Relaxed structures: Sr3YRhO6

In Sr3YRhO6, one Y atom in 4 was replaced by Ca, Eu or Gd. All runs used one cell of 44 atoms, in which the atoms and the lattice relaxed.

Sr3YRhO6 (R-3c), relaxed in PBEsol:
{"group": "R-3c", "cell": {"a": 9.695, "c": 11.257}, "sites": [["O", "36f", 0.0223, 0.1793, 0.388], ["Rh", "6b", 0, 0, 0], ["Sr", "18e", 0, 0.369, 0.25], ["Y", "6a", 0, 0, 0.25]]}

Sr3YRhO6 (R-3c), relaxed in HISS:
{"group": "R-3c", "cell": {"a": 9.733, "c": 11.279}, "sites": [["O", "36f", 0.0223, 0.1775, 0.3883], ["Rh", "6b", 0, 0, 0], ["Sr", "18e", 0, 0.3687, 0.25], ["Y", "6a", 0, 0, 0.25]]}

Ca substituting for Y in Sr3YRhO6 (R-3c), 1 in 4, spin-polarized, relaxed in PBEsol:
{"group": "R32", "cell": {"a": 9.682, "c": 22.551}, "sites": [["Ca", "3a", 0, 0, 0], ["O", "18f", 0.0225, 0.1795, 0.1812], ["O", "18f", 0.0226, 0.1791, 0.6807], ["O", "18f", 0.0228, 0.8441, 0.4306], ["O", "18f", 0.0229, 0.8424, 0.928], ["Rh", "6c", 0, 0, 0.1255], ["Rh", "6c", 0, 0, 0.375], ["Sr", "9d", 0, 0.6354, 0], ["Sr", "9e", 0, 0.6321, 0.5], ["Sr", "18f", 0.0033, 0.371, 0.7496], ["Y", "3b", 0, 0, 0.5], ["Y", "6c", 0, 0, 0.25]]}

Ca substituting for Y in Sr3YRhO6 (R-3c), 1 in 4, spin-polarized, relaxed in r2SCAN:
{"group": "R32", "cell": {"a": 9.762, "c": 22.702}, "sites": [["Ca", "3a", 0, 0, 0], ["O", "18f", 0.0226, 0.179, 0.1812], ["O", "18f", 0.0229, 0.1789, 0.6809], ["O", "18f", 0.023, 0.8429, 0.928], ["O", "18f", 0.0232, 0.8447, 0.4308], ["Rh", "6c", 0, 0, 0.1253], ["Rh", "6c", 0, 0, 0.375], ["Sr", "9d", 0, 0.6347, 0], ["Sr", "9e", 0, 0.6317, 0.5], ["Sr", "18f", 0.0029, 0.3713, 0.7496], ["Y", "3b", 0, 0, 0.5], ["Y", "6c", 0, 0, 0.25]]}

Eu substituting for Y in Sr3YRhO6 (R-3c), 1 in 4, spin-polarized, relaxed in PBEsol:
{"group": "R32", "cell": {"a": 9.701, "c": 22.573}, "sites": [["Eu", "3a", 0, 0, 0], ["O", "18f", 0.0222, 0.1783, 0.1811], ["O", "18f", 0.0227, 0.1796, 0.6809], ["O", "18f", 0.0233, 0.8404, 0.9287], ["O", "18f", 0.0234, 0.8442, 0.4309], ["Rh", "6c", 0, 0, 0.125], ["Rh", "6c", 0, 0, 0.3751], ["Sr", "9d", 0, 0.6307, 0], ["Sr", "9e", 0, 0.6317, 0.5], ["Sr", "18f", 0.0004, 0.3691, 0.7501], ["Y", "3b", 0, 0, 0.5], ["Y", "6c", 0, 0, 0.2505]]}

Eu substituting for Y in Sr3YRhO6 (R-3c), 1 in 4, spin-polarized, relaxed in r2SCAN:
{"group": "R32", "cell": {"a": 9.782, "c": 22.724}, "sites": [["Eu", "3a", 0, 0, 0], ["O", "18f", 0.0224, 0.1781, 0.1812], ["O", "18f", 0.0229, 0.1793, 0.6811], ["O", "18f", 0.0233, 0.8408, 0.929], ["O", "18f", 0.0236, 0.8447, 0.4311], ["Rh", "6c", 0, 0, 0.125], ["Rh", "6c", 0, 0, 0.3751], ["Sr", "9d", 0, 0.6301, 0], ["Sr", "9e", 0, 0.6312, 0.5], ["Sr", "18f", 0.0002, 0.3694, 0.7502], ["Y", "3b", 0, 0, 0.5], ["Y", "6c", 0, 0, 0.2504]]}

Eu substituting for Y in Sr3YRhO6 (R-3c), 1 in 4, spin-polarized, relaxed in HISS:
{"group": "R32", "cell": {"a": 9.74, "c": 22.604}, "sites": [["Eu", "3a", 0, 0, 0], ["O", "18f", 0.0224, 0.1773, 0.1811], ["O", "18f", 0.0225, 0.1777, 0.6807], ["O", "18f", 0.0229, 0.8455, 0.4309], ["O", "18f", 0.023, 0.8428, 0.9294], ["Rh", "6c", 0, 0, 0.1255], ["Rh", "6c", 0, 0, 0.3751], ["Sr", "9d", 0, 0.6304, 0], ["Sr", "9e", 0, 0.6317, 0.5], ["Sr", "18f", 0.0003, 0.3686, 0.2497], ["Y", "3b", 0, 0, 0.5], ["Y", "6c", 0, 0, 0.2503]]}

Eu substituting for Y in Sr3YRhO6 (R-3c), 1 in 4, spin-polarized, relaxed in HSE06:
{"group": "R32", "cell": {"a": 9.773, "c": 22.64}, "sites": [["Eu", "3a", 0, 0, 0], ["O", "18f", 0.0225, 0.178, 0.6809], ["O", "18f", 0.0226, 0.1776, 0.1812], ["O", "18f", 0.023, 0.8453, 0.431], ["O", "18f", 0.0234, 0.8425, 0.9295], ["Rh", "6c", 0, 0, 0.1253], ["Rh", "6c", 0, 0, 0.3751], ["Sr", "9d", 0, 0.6302, 0], ["Sr", "9e", 0, 0.6315, 0.5], ["Sr", "18f", 0.0003, 0.3688, 0.2497], ["Y", "3b", 0, 0, 0.5], ["Y", "6c", 0, 0, 0.2503]]}

Gd substituting for Y in Sr3YRhO6 (R-3c), 1 in 4, spin-polarized, relaxed in PBEsol:
{"group": "R32", "cell": {"a": 9.7, "c": 22.549}, "sites": [["Gd", "3a", 0, 0, 0], ["O", "18f", 0.0222, 0.179, 0.1811], ["O", "18f", 0.0222, 0.8413, 0.93], ["O", "18f", 0.0226, 0.1795, 0.6809], ["O", "18f", 0.0229, 0.8437, 0.431], ["Rh", "6c", 0, 0, 0.1253], ["Rh", "6c", 0, 0, 0.3751], ["Sr", "9d", 0, 0.6304, 0], ["Sr", "9e", 0, 0.6314, 0.5], ["Sr", "18f", 0, 0.3689, 0.2499], ["Y", "3b", 0, 0, 0.5], ["Y", "6c", 0, 0, 0.2502]]}

Gd substituting for Y in Sr3YRhO6 (R-3c), 1 in 4, spin-polarized, relaxed in r2SCAN:
{"group": "R32", "cell": {"a": 9.779, "c": 22.71}, "sites": [["Gd", "3a", 0, 0, 0], ["O", "18f", 0.0222, 0.8417, 0.9301], ["O", "18f", 0.0223, 0.1787, 0.1813], ["O", "18f", 0.0228, 0.1792, 0.681], ["O", "18f", 0.0232, 0.8443, 0.4312], ["Rh", "6c", 0, 0, 0.1254], ["Rh", "6c", 0, 0, 0.3751], ["Sr", "9d", 0, 0.6299, 0], ["Sr", "9e", 0, 0.6309, 0.5], ["Sr", "18f", 0.0001, 0.3694, 0.2498], ["Y", "3b", 0, 0, 0.5], ["Y", "6c", 0, 0, 0.2502]]}

Gd substituting for Y in Sr3YRhO6 (R-3c), 1 in 4, spin-polarized, relaxed in HISS:
{"group": "R32", "cell": {"a": 9.739, "c": 22.605}, "sites": [["Gd", "3a", 0, 0, 0], ["O", "18f", 0.0218, 0.8428, 0.9297], ["O", "18f", 0.022, 0.1772, 0.1812], ["O", "18f", 0.0227, 0.1778, 0.6807], ["O", "18f", 0.023, 0.8455, 0.4309], ["Rh", "6c", 0, 0, 0.1256], ["Rh", "6c", 0, 0, 0.3751], ["Sr", "9d", 0, 0.6305, 0], ["Sr", "9e", 0, 0.6317, 0.5], ["Sr", "18f", 0.0001, 0.3686, 0.2498], ["Y", "3b", 0, 0, 0.5], ["Y", "6c", 0, 0, 0.2503]]}

Gd substituting for Y in Sr3YRhO6 (R-3c), 1 in 4, spin-polarized, relaxed in HSE06:
{"group": "R32", "cell": {"a": 9.771, "c": 22.644}, "sites": [["Gd", "3a", 0, 0, 0], ["O", "18f", 0.022, 0.8425, 0.9298], ["O", "18f", 0.0221, 0.1776, 0.1813], ["O", "18f", 0.0227, 0.1781, 0.6809], ["O", "18f", 0.0231, 0.8453, 0.431], ["Rh", "6c", 0, 0, 0.1256], ["Rh", "6c", 0, 0, 0.3751], ["Sr", "9d", 0, 0.6303, 0], ["Sr", "9e", 0, 0.6314, 0.5], ["Sr", "18f", 0.0001, 0.3688, 0.2498], ["Y", "3b", 0, 0, 0.5], ["Y", "6c", 0, 0, 0.2503]]}
